Computed properties of BaSF6 (C2)

The starting structure is a calculated one from the Alexandria database (agm005819868).

The geometry is from PBEsol (GPAW, 600 eV cutoff) under symmetry constraints. Single-point runs followed with the hybrid HSE06 (VASP), r2SCAN (GPAW) and the hybrid HSE12s (VASP).

Computing times, on virtual CPUs of a shared Intel Xeon server
Method | k-points | One run
PBEsol (GPAW) | 6×6×5 | 2.1 min on 2 CPUs
r2SCAN (GPAW) | 6×6×5 | 2.1 min on 8 CPUs
HSE06 (VASP) | 3×3×3 | not given
HSE12s (VASP) | 3×3×3 | not given
HSE06+BSE (VASP) | 5×5×4 | not given
One run is the wall time to compute the 8-atom cell from scratch, at fixed geometry with those k-points, plus any analysis of its bands, orbitals and charges, which differs between methods. The time of a method with +BSE in its name includes its semilocal bands and screening, but not the run whose gap it borrows.

The formation energy's elemental references include the S8 molecule. Optical values are for the mean permittivity over polarisations, from direct transitions, broadened by 0.1 eV or more, and lack excitons, local fields and phonons. They have a k-mesh of their own (10×10×8), which can leave them a few per cent off. For HSE06 and HSE12s they come from the transitions of PBEsol, all moved by the difference between the direct gaps, which can jump by a few tenths of an eV where that gap changes its k-point or its bands. The onset of absorption is not the band gap. In tests on known crystals, it was typically 23% too low in PBEsol and 8% too low in r2SCAN, but 9% too high with the hybrid HSE06. In tests on transparent crystals, the index at 589 nm was typically 11% too high in PBEsol and 6% too high in r2SCAN, and 3 or 4% off with the hybrid HSE06. In tests on known crystals, the index and extinction at 193 nm were typically 0.1 off, and at times 0.6. A method whose gap is too narrow can find absorption in a crystal that is really transparent at that wavelength. HSE12s is a refit of the screened hybrid HSE06, with more exact exchange of half the range.

The crystal is monoclinic (C2). Its primitive cell in POSCAR format:
BaSF6
1.0
3.3483 -3.3629 0.0503
3.3483 3.3629 0.0503
-2.1336 0 5.5929
F S Ba
6 1 1
Direct
0.7056 0.4145 0.7052
0.5855 0.2944 0.2948
0.448 0.86 0.8449
0.14 0.552 0.1551
0.2334 0.2435 0.4958
0.7565 0.7666 0.5042
0.4745 0.5255 0.5
0.0029 0.9971 0

S has 6 F at 1.63 to 2.31 Å.

Property | Method and value
Band gap (eV) | PBEsol gives 4.31, HSE06 gives 5.99, r2SCAN gives 4.74, HSE12s gives 6.29
Formation energy (eV/atom) | PBEsol gives −2.436
Volume per atom (Å³) | PBEsol gives 15.83
Onset of strong absorption (10 per μm), in eV | PBEsol gives 4.38, HSE06 gives 6.05, HSE12s gives 6.35
Reflectance at 589 nm (%) | PBEsol gives 6.7, HSE06 gives 5.3, HSE12s gives 5.1
Refractive index at 589 nm | PBEsol gives 1.70, HSE06 gives 1.60, HSE12s gives 1.59
Extinction coefficient at 193 nm | PBEsol gives 0.68, HSE06 gives 1.09, HSE12s gives 0.32

In PBEsol the gap is indirect; the valence edge is mainly F p; the conduction edge is mainly S p and F p. PBEsol in the program VASP has no result, as it relaxes the crystal to another structure. VdW-DF3-opt2 in the program Quantum ESPRESSO has no result, as it relaxes the parent to another structure. Excitons were added by the Bethe-Salpeter equation (HSE06+BSE, in VASP), on PBEsol bands moved rigidly to the gap of HSE06. In tests, such excitons' binding energies lay up to 35% above those of published calculations. The ions are held still. In a polar crystal their screening weakens the real binding, at times severalfold if it is well under 1 eV. The equation's k-mesh and limited bands can put its refractive index 5% off, or 10% near the absorption edge. HSE06's gap is often 1 to 3 eV too narrow in a wide-gap crystal, and about 1 eV in a thin film, which puts the excitons too low by as much, and an index up to 15% too high. In HSE06+BSE, the lowest direct exciton's binding energy is 2.19 eV, the lowest bright exciton's energy is 3.90 eV, the onset of strong absorption is 3.74 eV and the mean refractive index at 589 nm is 1.72. The binding energy counts from the smallest direct gap, and that exciton is bright.